Relaxed structures: CsGeBr3

In CsGeBr3, every Br atom was replaced by Cl or I. Each began in the structure of CsGeBr3, and the atoms and the lattice relaxed within its symmetry.

CsGeBr3 (Pm-3m), unstable to distortion according to a learned potential, relaxed in AM05 (Quantum ESPRESSO):
{"group": "Pm-3m", "cell": {"a": 5.52}, "sites": [["Br", "3c", 0, 0.5, 0.5], ["Cs", "1a", 0, 0, 0], ["Ge", "1b", 0.5, 0.5, 0.5]]}

CsGeCl3 (Pm-3m), unstable to distortion according to a learned potential, relaxed in r2SCAN (VASP):
{"group": "Pm-3m", "cell": {"a": 5.266}, "sites": [["Cl", "3c", 0, 0.5, 0.5], ["Cs", "1a", 0, 0, 0], ["Ge", "1b", 0.5, 0.5, 0.5]]}

CsGeCl3 (Pm-3m), unstable to distortion according to a learned potential, relaxed in PBEsol (VASP):
{"group": "Pm-3m", "cell": {"a": 5.211}, "sites": [["Cl", "3c", 0, 0.5, 0.5], ["Cs", "1a", 0, 0, 0], ["Ge", "1b", 0.5, 0.5, 0.5]]}

CsGeCl3 (Pm-3m), unstable to distortion according to a learned potential, relaxed in AM05 (Quantum ESPRESSO):
{"group": "Pm-3m", "cell": {"a": 5.262}, "sites": [["Cl", "3c", 0, 0.5, 0.5], ["Cs", "1a", 0, 0, 0], ["Ge", "1b", 0.5, 0.5, 0.5]]}

CsGeI3 (Pm-3m), unstable to distortion according to a learned potential, relaxed in r2SCAN (VASP):
{"group": "Pm-3m", "cell": {"a": 5.928}, "sites": [["Cs", "1a", 0, 0, 0], ["Ge", "1b", 0.5, 0.5, 0.5], ["I", "3c", 0, 0.5, 0.5]]}

CsGeI3 (Pm-3m), unstable to distortion according to a learned potential, relaxed in AM05 (Quantum ESPRESSO):
{"group": "Pm-3m", "cell": {"a": 5.898}, "sites": [["Cs", "1a", 0, 0, 0], ["Ge", "1b", 0.5, 0.5, 0.5], ["I", "3c", 0, 0.5, 0.5]]}

CsGeCl3 (Pm-3m), held on the lattice of CsGeBr3, relaxed in r2SCAN (VASP):
{"group": "Pm-3m", "cell": {"a": 5.531}, "sites": [["Cl", "3c", 0, 0.5, 0.5], ["Cs", "1a", 0, 0, 0], ["Ge", "1b", 0.5, 0.5, 0.5]]}

CsGeCl3 (Pm-3m), held on the lattice of CsGeBr3, relaxed in PBEsol (VASP):
{"group": "Pm-3m", "cell": {"a": 5.464}, "sites": [["Cl", "3c", 0, 0.5, 0.5], ["Cs", "1a", 0, 0, 0], ["Ge", "1b", 0.5, 0.5, 0.5]]}

CsGeCl3 (Pm-3m), held on the lattice of CsGeBr3, relaxed in AM05 (Quantum ESPRESSO):
{"group": "Pm-3m", "cell": {"a": 5.52}, "sites": [["Cl", "3c", 0, 0.5, 0.5], ["Cs", "1a", 0, 0, 0], ["Ge", "1b", 0.5, 0.5, 0.5]]}
